LiAgAu2Cl8 (P-1)

LiAgAu2Cl8 was derived from LiAgAu2I8 (P-1; itself made from LiAuI4 by substitution) by replacing I by Cl.

How was it computed?
PBE+D3(BJ): plane-wave DFT (VASP), gave the structure
HSE06@PBE: hybrid DFT (GPAW), at the PBE+D3(BJ) geometry
SevenNet-0+D3(BJ): machine-learned potential, relaxed for itself

Computing times, on virtual CPUs of a shared server
Method | k-points | One run
PBE+D3(BJ) (VASP) | 7×4×2 | not given
r2SCAN (VASP) | 7×4×2 | not given
HSE06@PBE (GPAW) | 4×2×1 | 72 s on 2 CPUs
SevenNet-0+D3(BJ) | n/a | under 1 s on 1 CPU
One run is the wall time to compute the 12-atom cell from scratch, at fixed geometry with those k-points, plus any analysis of its bands, orbitals and charges, which differs between methods.

The HSE06@PBE k-mesh misses a band edge, which was reached by a step of 0.27 eV along the PBE+D3(BJ) bands.

What does the calculation predict?
Band gap (eV): PBE+D3(BJ) gives 0.64, HSE06@PBE gives 2.10
Formation energy (eV/atom): PBE+D3(BJ) gives −0.669, SevenNet-0+D3(BJ) gives −0.711
Volume per atom (Å³): PBE+D3(BJ) gives 23.33, SevenNet-0+D3(BJ) gives 23.04
Bulk modulus (GPa): SevenNet-0+D3(BJ) gives 15

In PBE+D3(BJ) the gap is indirect; the valence edge is mainly Ag d and Cl p; the conduction edge is mainly Cl p and Au d. In GPAW, PBE+D3(BJ) gives a band gap of 0.52 eV.

What is known of its stability?
At 0 K, SevenNet-0+D3(BJ) finds no imaginary vibration in a supercell of 48 atoms.

Where are the atoms?
data_LiAgAu2Cl8
_symmetry_space_group_name_H-M 'P-1'
_symmetry_Int_Tables_number 2
_cell_length_a 3.952
_cell_length_b 6.361
_cell_length_c 11.199
_cell_angle_alpha 93.52
_cell_angle_beta 92.32
_cell_angle_gamma 94.2
loop_
_atom_site_label
_atom_site_fract_x
_atom_site_fract_y
_atom_site_fract_z
Li1 0.5 0.5 0
Ag1 0 0 0.5
Cl1 0.5073 0.1985 0.374
Cl2 0.9944 0.3187 0.1114
Cl3 0.1862 0.6594 0.357
Cl4 0.3226 0.1733 0.8622
Au1 0 0 0
Au2 0.5 0.5 0.5